Relaxed structures: GaAlNP

In GaAlNP, every Ga atom was replaced by B or Sb. Each began in the structure of GaAlNP, and the atoms and the lattice relaxed within its symmetry.

SbAlNP (P3m1), unstable to distortion according to a learned potential, relaxed in PBEsol (VASP):
{"group": "P3m1", "cell": {"a": 3.912, "c": 5.71}, "sites": [["Al", "1a", 0, 0, 0.0381], ["N", "1a", 0, 0, 0.3725], ["P", "1b", "1/3", "2/3", 0.9039], ["Sb", "1b", "1/3", "2/3", 0.4355]]}

SbAlNP (P3m1), held on the lattice of GaAlNP, relaxed in PBEsol (VASP):
{"group": "P3m1", "cell": {"a": 3.501, "c": 5.816}, "sites": [["Al", "1a", 0, 0, 0.0437], ["N", "1a", 0, 0, 0.3621], ["P", "1b", "1/3", "2/3", 0.8884], ["Sb", "1b", "1/3", "2/3", 0.4558]]}
